Relaxed structures: LaH3O3

One point defect at a time was put into LaH3O3: H interstitial; O interstitial; Li interstitial. The perfect cell has 28 atoms. Its lattice was held, and the atoms relaxed.

A neutral H interstitial in LaH3O3 (P63/m), 28-atom cell, spin-polarized, relaxed in HSE06:
29
Lattice="6.5788 0 0 -3.2894 5.6974 0 0 0 7.6639" pbc="T T T"
H 2.353 4.721 0.505
H -0.285 1.479 0.709
La 3.295 1.946 0.883
O -0.762 2.3 0.893
H -1.836 5.219 0.86
O -0.884 5.216 1.038
O 1.865 4.103 1.081
H 1.713 5.439 2.089
O 4.556 0.379 2.708
H 1.354 0.851 2.734
H 3.401 4.011 2.737
O 1.648 1.762 2.792
O 4.044 3.321 2.913
La -0.065 3.633 2.863
H 5.222 0.855 3.267
O -0.858 1.924 4.503
O 1.612 3.858 4.746
H -1.882 5.074 4.741
O -0.926 5.177 4.683
La 3.163 1.903 4.821
H 2.013 4.724 4.869
H -0.299 1.326 5.015
O 4.073 3.425 6.607
H 3.646 4.306 6.613
O 4.151 0.484 6.671
H 5.127 0.464 6.688
O 1.531 1.876 6.719
La -0.037 3.863 6.709
H 1.03 1.038 6.796

A neutral H interstitial in LaH3O3 (P63/m), 28-atom cell, spin-polarized, relaxed in PBEsol:
29
Lattice="6.4931 0 0 -3.2465 5.6232 0 0 0 7.5798" pbc="T T T"
H 2.362 4.71 0.484
H -0.222 1.435 0.707
H -1.861 5.128 0.822
La 3.271 1.901 0.878
O -0.742 2.253 0.871
O -0.895 5.148 1.014
O 1.912 4.12 1.148
H 1.697 5.347 2.086
H 3.307 3.944 2.601
O 4.483 0.398 2.722
H 1.355 0.788 2.685
O 1.606 1.729 2.747
La -0.063 3.6 2.826
O 3.989 3.302 2.893
H 5.166 0.889 3.291
O -0.824 1.924 4.499
O -0.957 5.112 4.634
O 1.594 3.814 4.696
H -1.921 4.948 4.652
La 3.114 1.868 4.756
H 1.989 4.701 4.809
H -0.243 1.303 4.994
O 3.991 3.402 6.544
H 3.551 4.299 6.526
O 4.123 0.457 6.59
H 5.118 0.451 6.596
La -0.058 3.799 6.608
H 0.996 0.972 6.73
O 1.499 1.831 6.655

A neutral H interstitial in LaH3O3 (P63/m), 28-atom cell, spin-polarized, relaxed in r2SCAN:
29
Lattice="6.5518 0 0 -3.2759 5.6741 0 0 0 7.6804" pbc="T T T"
H 2.355 4.716 0.501
H -0.278 1.442 0.706
La 3.279 1.934 0.878
O -0.755 2.268 0.893
H -1.853 5.201 0.851
O -0.897 5.194 1.031
O 1.855 4.102 1.084
H 1.711 5.429 2.101
O 4.543 0.389 2.736
H 1.343 0.824 2.737
H 3.376 4.006 2.74
O 1.629 1.741 2.794
O 4.027 3.317 2.916
La -0.058 3.625 2.859
H 5.223 0.862 3.283
O -0.828 1.943 4.553
O 1.622 3.859 4.747
H -1.901 5.03 4.733
O -0.945 5.156 4.689
La 3.155 1.888 4.826
H 2.015 4.73 4.885
H -0.262 1.33 5.047
O 4.035 3.427 6.625
H 3.612 4.319 6.639
H 5.135 0.446 6.708
O 4.152 0.475 6.675
O 1.515 1.842 6.722
La -0.045 3.833 6.708
H 1.007 1.002 6.817

A neutral O interstitial in LaH3O3 (P63/m), 28-atom cell, relaxed in HSE06:
29
Lattice="6.5788 0 0 -3.2894 5.6974 0 0 0 7.6639" pbc="T T T"
H -0.123 1.572 0.809
La 3.304 1.853 0.909
O -0.748 2.295 0.886
O 1.761 3.884 0.874
O 2.602 5.049 1
H -1.915 5.078 0.98
O -0.96 5.207 0.953
H 2.072 5.565 1.682
H 3.49 4.11 2.621
O 4.392 0.414 2.791
H 1.285 0.85 2.817
O 1.582 1.761 2.789
La -0.026 3.734 2.841
O 4.041 3.367 2.884
H 5.114 0.874 3.245
O -0.809 2.138 4.649
H 1.915 4.775 4.747
H -1.938 4.911 4.655
O -1.023 5.196 4.709
La 3.195 1.889 4.767
O 1.63 3.861 4.773
H -0.13 1.527 4.943
O 4.154 0.435 6.61
O 3.998 3.409 6.625
La -0.087 3.803 6.648
H 1.247 0.815 6.734
O 1.486 1.742 6.666
H 3.375 4.122 6.778
H 5.078 0.439 6.867

A neutral O interstitial in LaH3O3 (P63/m), 28-atom cell, relaxed in PBEsol:
29
Lattice="6.4931 0 0 -3.2465 5.6232 0 0 0 7.5798" pbc="T T T"
H -0.076 1.551 0.753
O 1.744 3.852 0.843
La 3.264 1.835 0.89
O -0.732 2.263 0.871
O -0.978 5.152 0.929
H -1.951 5.011 0.968
O 2.597 5.033 0.984
H 2.034 5.547 1.741
H 3.431 4.095 2.535
O 1.571 1.732 2.741
O 4.408 0.399 2.755
H 1.291 0.8 2.787
La -0.012 3.685 2.795
O 3.982 3.352 2.857
H 5.086 0.914 3.274
H -1.935 4.791 4.543
O -0.801 2.063 4.552
O -1.026 5.135 4.64
La 3.144 1.864 4.713
O 1.61 3.812 4.727
H 1.862 4.753 4.712
H -0.107 1.5 4.948
O 4.128 0.417 6.533
O 3.927 3.38 6.541
O 1.429 1.692 6.579
La -0.104 3.758 6.567
H 1.255 0.737 6.675
H 3.267 4.08 6.697
H 5.03 0.369 6.914

A neutral O interstitial in LaH3O3 (P63/m), 28-atom cell, relaxed in r2SCAN:
29
Lattice="6.5518 0 0 -3.2759 5.6741 0 0 0 7.6804" pbc="T T T"
H -0.092 1.563 0.806
La 3.291 1.846 0.907
O -0.736 2.273 0.891
O 1.747 3.87 0.871
H -1.925 5.053 0.983
O 2.604 5.054 0.98
O -0.967 5.186 0.951
H 2.071 5.563 1.679
H 3.456 4.109 2.643
O 4.391 0.408 2.799
H 1.266 0.827 2.823
O 1.565 1.741 2.791
La -0.022 3.724 2.845
O 4.016 3.363 2.887
H 5.114 0.871 3.256
O -0.799 2.12 4.661
H -1.953 4.884 4.667
O -1.037 5.178 4.719
La 3.182 1.876 4.775
O 1.636 3.857 4.782
H 1.913 4.778 4.773
H -0.117 1.509 4.964
O 4.156 0.431 6.617
O 3.97 3.409 6.64
O 1.468 1.716 6.682
La -0.09 3.784 6.66
H 1.24 0.783 6.75
H 3.339 4.122 6.786
H 5.078 0.431 6.899

A neutral Li interstitial in LaH3O3 (P63/m), 28-atom cell, spin-polarized, relaxed in HSE06:
29
Lattice="6.5788 0 0 -3.2894 5.6974 0 0 0 7.6639" pbc="T T T"
H 2.223 4.634 0.726
H -0.338 1.354 0.839
La 3.31 1.778 0.819
O -0.889 5.136 0.844
H -1.86 5.174 0.766
O -0.787 2.22 0.892
O 1.768 3.784 0.877
H 3.423 4.034 2.423
H 5.161 0.523 2.724
H 1.241 0.883 2.685
La 0.05 3.745 2.745
O 4.207 0.419 2.772
O 1.63 1.756 2.786
O 4.057 3.484 2.897
Li 3.791 4.484 4.528
O -0.733 2.253 4.632
H -0.07 1.565 4.716
La 3.322 1.766 4.662
O 1.822 3.995 4.663
O -1.11 5.24 4.813
H 1.703 4.874 5.049
H 1.804 0.025 5.569
O 4.287 0.333 6.506
O 4.049 3.354 6.484
O 1.546 1.636 6.552
La 0.009 3.656 6.643
H 5.22 0.371 6.776
H 3.567 4.123 6.832
H 0.976 0.944 6.945

A neutral Li interstitial in LaH3O3 (P63/m), 28-atom cell, spin-polarized, relaxed in r2SCAN:
29
Lattice="6.5518 0 0 -3.2759 5.6741 0 0 0 7.6804" pbc="T T T"
H 2.235 4.639 0.713
H -0.32 1.316 0.836
La 3.3 1.773 0.824
H -1.881 5.161 0.76
O -0.768 2.189 0.902
O 1.771 3.791 0.891
O -0.905 5.114 0.853
H 3.371 4.014 2.41
H 5.163 0.549 2.736
H 1.233 0.858 2.677
O 4.208 0.423 2.781
O 1.612 1.736 2.797
La 0.043 3.736 2.759
O 4.023 3.481 2.887
Li 3.75 4.498 4.508
O -0.731 2.225 4.645
H -0.052 1.545 4.723
La 3.308 1.767 4.678
O 1.817 3.984 4.679
O -1.099 5.205 4.81
H 1.683 4.865 5.066
H 1.803 0.005 5.576
O 4.283 0.333 6.528
O 4.03 3.355 6.512
O 1.534 1.609 6.569
La 0.012 3.634 6.665
H 5.222 0.36 6.802
H 3.56 4.143 6.854
H 0.953 0.915 6.966
